Relaxed structures: Cu2FeSnSe4

A uniaxial stress strained Cu2FeSnSe4 along [110]. Positive strain is tensile. Indices refer to the conventional cell of the ordered crystal (I-42m). On the tetragonal axes of the simpler crystal in which Fe and Sn aren't told apart, [110] is of the type <100>. The atoms and the rest of the lattice relaxed, so that the only stress is the imposed one.

Cu2FeSnSe4 (I-42m), spin-polarized, relaxed in PBEsol (VASP):
{"group": "I-42m", "cell": {"a": 5.671, "c": 11.086}, "sites": [["Cu", "4d", 0, 0.5, 0.25], ["Fe", "2a", 0, 0, 0], ["Se", "8i", 0.2286, 0.2286, 0.8654], ["Sn", "2b", 0, 0, 0.5]]}

Cu2FeSnSe4 (I-42m), -0.5% uniaxial strain along [110], spin-polarized, relaxed in PBEsol (VASP):
{"group": "Fmm2", "cell": {"a": 7.98, "b": 8.023, "c": 11.123}, "sites": [["Cu", "8b", 0.25, 0.25, 0.2503], ["Fe", "4a", 0, 0, 0], ["Se", "8c", 0, 0.2283, 0.1342], ["Se", "8d", 0.2289, 0, 0.8652], ["Sn", "4a", 0, 0, 0.5005]]}

Cu2FeSnSe4 (I-42m), -1% uniaxial strain along [110], spin-polarized, relaxed in PBEsol (VASP):
{"group": "Fmm2", "cell": {"a": 7.94, "b": 8.026, "c": 11.158}, "sites": [["Cu", "8b", 0.25, 0.25, 0.2507], ["Fe", "4a", 0, 0, 0], ["Se", "8c", 0, 0.2279, 0.1338], ["Se", "8d", 0.2291, 0, 0.865], ["Sn", "4a", 0, 0, 0.5011]]}

Cu2FeSnSe4 (I-42m), -1.5% uniaxial strain along [110], spin-polarized, relaxed in PBEsol (VASP):
{"group": "Fmm2", "cell": {"a": 7.9, "b": 8.029, "c": 11.193}, "sites": [["Cu", "8b", 0.25, 0.25, 0.2511], ["Fe", "4a", 0, 0, 0.9999], ["Se", "8c", 0, 0.2275, 0.1334], ["Se", "8d", 0.2294, 0, 0.8648], ["Sn", "4a", 0, 0, 0.5016]]}

Cu2FeSnSe4 (I-42m), -1.5% uniaxial strain along [110], other dimensions held, spin-polarized, relaxed in PBEsol (VASP):
{"group": "Fmm2", "cell": {"a": 7.9, "b": 8.02, "c": 11.086}, "sites": [["Cu", "8b", 0.25, 0.25, 0.251], ["Fe", "4a", 0, 0, 0.9999], ["Se", "8c", 0, 0.2275, 0.1336], ["Se", "8d", 0.2293, 0, 0.8646], ["Sn", "4a", 0, 0, 0.5015]]}
